Relaxed structures: ScZnAlO4

A uniaxial stress strained ScZnAlO4 along [0001]. Positive strain is tensile. Indices refer to the conventional cell of the ordered crystal (R3m). The atoms and the rest of the lattice relaxed, so that the only stress is the imposed one.

ScZnAlO4 (R3m), relaxed in rVV10 (VASP):
{"group": "R3m", "cell": {"a": 3.254, "c": 25.691}, "sites": [["Al", "3a", 0, 0, 0.7857], ["O", "3a", 0, 0, 0.1179], ["O", "3a", 0, 0, 0.2979], ["O", "3a", 0, 0, 0.7119], ["O", "3a", 0, 0, 0.8599], ["Sc", "3a", 0, 0, 0.0057], ["Zn", "3a", 0, 0, 0.2209]]}

ScZnAlO4 (R3m), -1.2% uniaxial strain along [0001], relaxed in rVV10 (VASP):
{"group": "R3m", "cell": {"a": 3.266, "c": 25.383}, "sites": [["Al", "3a", 0, 0, 0.2143], ["O", "3a", 0, 0, 0.1398], ["O", "3a", 0, 0, 0.2882], ["O", "3a", 0, 0, 0.7019], ["O", "3a", 0, 0, 0.8822], ["Sc", "3a", 0, 0, 0.9943], ["Zn", "3a", 0, 0, 0.7794]]}

ScZnAlO4 (R3m), +1.2% uniaxial strain along [0001], relaxed in r2SCAN (VASP):
{"group": "R3m", "cell": {"a": 3.21, "c": 25.617}, "sites": [["Al", "3a", 0, 0, 0.2141], ["O", "3a", 0, 0, 0.1401], ["O", "3a", 0, 0, 0.2877], ["O", "3a", 0, 0, 0.7027], ["O", "3a", 0, 0, 0.8815], ["Sc", "3a", 0, 0, 0.9946], ["Zn", "3a", 0, 0, 0.7794]]}

ScZnAlO4 (R3m), +1.2% uniaxial strain along [0001], relaxed in PBEsol (Quantum ESPRESSO):
{"group": "R3m", "cell": {"a": 3.204, "c": 25.555}, "sites": [["Al", "3a", 0, 0, 0.7858], ["O", "3a", 0, 0, 0.1182], ["O", "3a", 0, 0, 0.2977], ["O", "3a", 0, 0, 0.7117], ["O", "3a", 0, 0, 0.8603], ["Sc", "3a", 0, 0, 0.0054], ["Zn", "3a", 0, 0, 0.221]]}

ScZnAlO4 (R3m), +1.2% uniaxial strain along [0001], relaxed in rVV10 (VASP):
{"group": "R3m", "cell": {"a": 3.242, "c": 26.0}, "sites": [["Al", "3a", 0, 0, 0.7857], ["O", "3a", 0, 0, 0.118], ["O", "3a", 0, 0, 0.2978], ["O", "3a", 0, 0, 0.712], ["O", "3a", 0, 0, 0.8597], ["Sc", "3a", 0, 0, 0.0056], ["Zn", "3a", 0, 0, 0.2212]]}

ScZnAlO4 (R3m), +2.4% uniaxial strain along [0001], relaxed in r2SCAN (VASP):
{"group": "R3m", "cell": {"a": 3.199, "c": 25.92}, "sites": [["Al", "3a", 0, 0, 0.214], ["O", "3a", 0, 0, 0.1403], ["O", "3a", 0, 0, 0.2876], ["O", "3a", 0, 0, 0.7028], ["O", "3a", 0, 0, 0.8815], ["Sc", "3a", 0, 0, 0.9946], ["Zn", "3a", 0, 0, 0.7792]]}

ScZnAlO4 (R3m), +2.4% uniaxial strain along [0001], relaxed in PBEsol (Quantum ESPRESSO):
{"group": "R3m", "cell": {"a": 3.193, "c": 25.858}, "sites": [["Al", "3a", 0, 0, 0.7858], ["O", "3a", 0, 0, 0.1182], ["O", "3a", 0, 0, 0.2976], ["O", "3a", 0, 0, 0.7118], ["O", "3a", 0, 0, 0.86], ["Sc", "3a", 0, 0, 0.0053], ["Zn", "3a", 0, 0, 0.2213]]}

ScZnAlO4 (R3m), +2.4% uniaxial strain along [0001], relaxed in rVV10 (VASP):
{"group": "R3m", "cell": {"a": 3.231, "c": 26.308}, "sites": [["Al", "3a", 0, 0, 0.2143], ["O", "3a", 0, 0, 0.1406], ["O", "3a", 0, 0, 0.2879], ["O", "3a", 0, 0, 0.7023], ["O", "3a", 0, 0, 0.882], ["Sc", "3a", 0, 0, 0.9945], ["Zn", "3a", 0, 0, 0.7785]]}

ScZnAlO4 (R3m), +2.4% uniaxial strain along [0001], other dimensions held, relaxed in r2SCAN (VASP):
{"group": "R3m", "cell": {"a": 3.221, "c": 25.92}, "sites": [["Al", "3a", 0, 0, 0.7859], ["O", "3a", 0, 0, 0.1185], ["O", "3a", 0, 0, 0.2974], ["O", "3a", 0, 0, 0.7123], ["O", "3a", 0, 0, 0.8598], ["Sc", "3a", 0, 0, 0.0054], ["Zn", "3a", 0, 0, 0.2206]]}

ScZnAlO4 (R3m), +2.4% uniaxial strain along [0001], other dimensions held, relaxed in PBEsol (Quantum ESPRESSO):
{"group": "R3m", "cell": {"a": 3.215, "c": 25.858}, "sites": [["Al", "3a", 0, 0, 0.7858], ["O", "3a", 0, 0, 0.1182], ["O", "3a", 0, 0, 0.2977], ["O", "3a", 0, 0, 0.7117], ["O", "3a", 0, 0, 0.8601], ["Sc", "3a", 0, 0, 0.0054], ["Zn", "3a", 0, 0, 0.2211]]}

ScZnAlO4 (R3m), +2.4% uniaxial strain along [0001], other dimensions held, relaxed in rVV10 (VASP):
{"group": "R3m", "cell": {"a": 3.254, "c": 26.308}, "sites": [["Al", "3a", 0, 0, 0.7857], ["O", "3a", 0, 0, 0.118], ["O", "3a", 0, 0, 0.2979], ["O", "3a", 0, 0, 0.7121], ["O", "3a", 0, 0, 0.8595], ["Sc", "3a", 0, 0, 0.0056], ["Zn", "3a", 0, 0, 0.2213]]}
